Relaxed structures: GaAl3N4

Biaxial strain was applied to GaAl3N4 in the (001) plane. Positive strain is tensile. The atoms and the rest of the lattice relaxed, so that the only stress is the imposed one.

GaAl3N4 (P-43m), -1.6% biaxial strain in the (001) plane, relaxed in PBEsol (VASP):
{"group": "P-42m", "cell": {"a": 4.336, "c": 4.482}, "sites": [["Al", "1d", 0.5, 0.5, 0], ["Al", "2f", 0, 0.5, 0.5], ["Ga", "1a", 0, 0, 0], ["N", "4n", 0.2554, 0.2554, 0.255]]}

GaAl3N4 (P-43m), -0.8% biaxial strain in the (001) plane, relaxed in PBEsol (VASP):
{"group": "P-42m", "cell": {"a": 4.371, "c": 4.445}, "sites": [["Al", "1d", 0.5, 0.5, 0], ["Al", "2f", 0, 0.5, 0.5], ["Ga", "1a", 0, 0, 0], ["N", "4n", 0.2553, 0.2553, 0.2551]]}

GaAl3N4 (P-43m), +0.8% biaxial strain in the (001) plane, relaxed in PBEsol (VASP):
{"group": "P-42m", "cell": {"a": 4.442, "c": 4.367}, "sites": [["Al", "1d", 0.5, 0.5, 0], ["Al", "2f", 0, 0.5, 0.5], ["Ga", "1a", 0, 0, 0], ["N", "4n", 0.2552, 0.2552, 0.2554]]}

GaAl3N4 (P-43m), +1.6% biaxial strain in the (001) plane, relaxed in PBEsol (VASP):
{"group": "P-42m", "cell": {"a": 4.477, "c": 4.327}, "sites": [["Al", "1d", 0.5, 0.5, 0], ["Al", "2f", 0, 0.5, 0.5], ["Ga", "1a", 0, 0, 0], ["N", "4n", 0.2551, 0.2551, 0.2555]]}

GaAl3N4 (P-43m), +1.6% biaxial strain in the (001) plane, other dimensions held, relaxed in PBEsol (VASP):
{"group": "P-42m", "cell": {"a": 4.477, "c": 4.407}, "sites": [["Al", "1d", 0.5, 0.5, 0], ["Al", "2f", 0, 0.5, 0.5], ["Ga", "1a", 0, 0, 0], ["N", "4n", 0.2552, 0.2552, 0.2554]]}
